Magnetic moments of Nb6Ni16Ge7 (Fm-3m)

The starting structure is Materials Project mp-672653.

VASP relaxed the atoms and the lattice in PBE, with PBE PAW potentials (Ni_pv, Ge_d, Nb_pv), a 520 eV cutoff, Gaussian smearing of 0.1 eV and 4×4×4 k-points along the computed cell's own vectors. The spins are collinear and spin–orbit coupling is left out, so no moment has an orbital part. An atom's moment is the part within a sphere round it, so the atoms' moments needn't add up to the cell's.

Computing times, on virtual CPUs of a shared Intel Xeon server
Method | k-points | Work | Runs | Total CPU time
PBE (VASP) | 4×4×4 | 1 cell of 29 atoms, relaxed | 2 | 2.3 h
A total includes any relaxation, mostly from another method's geometry, and further runs for band edges, spin states, other properties or references, whose cells and meshes can differ.

The PBE formation energy is against the pure elements, each relaxed by the same method, and has no fitted corrections. In a test on known compounds, such values lay typically 0.05 eV per atom from measured enthalpies, and over 0.18 in one case of ten. It doesn't show whether the crystal is stable against other compounds.

Property | Method and value
Net spin moment of the 29-atom cell | PBE gives 0.00 μB
Formation energy | PBE gives −0.374 eV/atom
Volume | PBE gives 12.96 Å³ per atom

In PBE the state given has no atom with a moment of 0.1 μB or more, and no gap or one of under 0.1 eV. Its spins started with sizes of 1.5 μB on Ni. The crystal was relaxed from a start with parallel spins. No antiparallel start was tried, and one might keep its moments. The relaxation kept the symmetry of the atoms and their starting spins. Any distortions of under 0.02 Å were then averaged out.

The crystal is cubic (Fm-3m). Its 29-atom cell in extended XYZ format, in Å:
29
Lattice="0 5.7275 5.7275 5.7275 0 5.7275 5.7275 5.7275 0" pbc="T T T"
Ni 4.387 4.387 1.341
Ni 9.537 7.646 9.537
Ni 10.114 7.068 7.068
Ni 3.809 1.918 1.918
Ni 7.646 9.537 9.537
Ni 1.918 1.918 3.809
Ni 9.537 9.537 7.646
Ni 1.341 4.387 4.387
Ni 7.646 7.646 7.646
Ni 7.068 7.068 10.114
Ni 1.341 1.341 1.341
Ni 7.068 10.114 7.068
Ni 10.114 10.114 10.114
Ni 3.809 3.809 3.809
Ni 4.387 1.341 4.387
Ni 1.918 3.809 1.918
Ge 2.864 0 2.864
Ge 2.864 2.864 0
Ge 0 0 0
Ge 2.864 2.864 5.728
Ge 2.864 5.728 2.864
Ge 0 2.864 2.864
Ge 5.728 2.864 2.864
Nb 3.416 5.728 5.728
Nb 5.728 5.728 3.416
Nb 8.039 5.728 5.728
Nb 5.728 5.728 8.039
Nb 5.728 3.416 5.728
Nb 5.728 8.039 5.728

Spin moments in μB, in the same order of atoms:
PBE: 0.00 0.00 0.00 0.00 0.00 0.00 0.00 0.00 0.00 0.00 0.00 0.00 0.00 0.00 0.00 0.00 0.00 0.00 0.00 0.00 0.00 0.00 0.00 0.00 0.00 0.00 0.00 0.00 0.00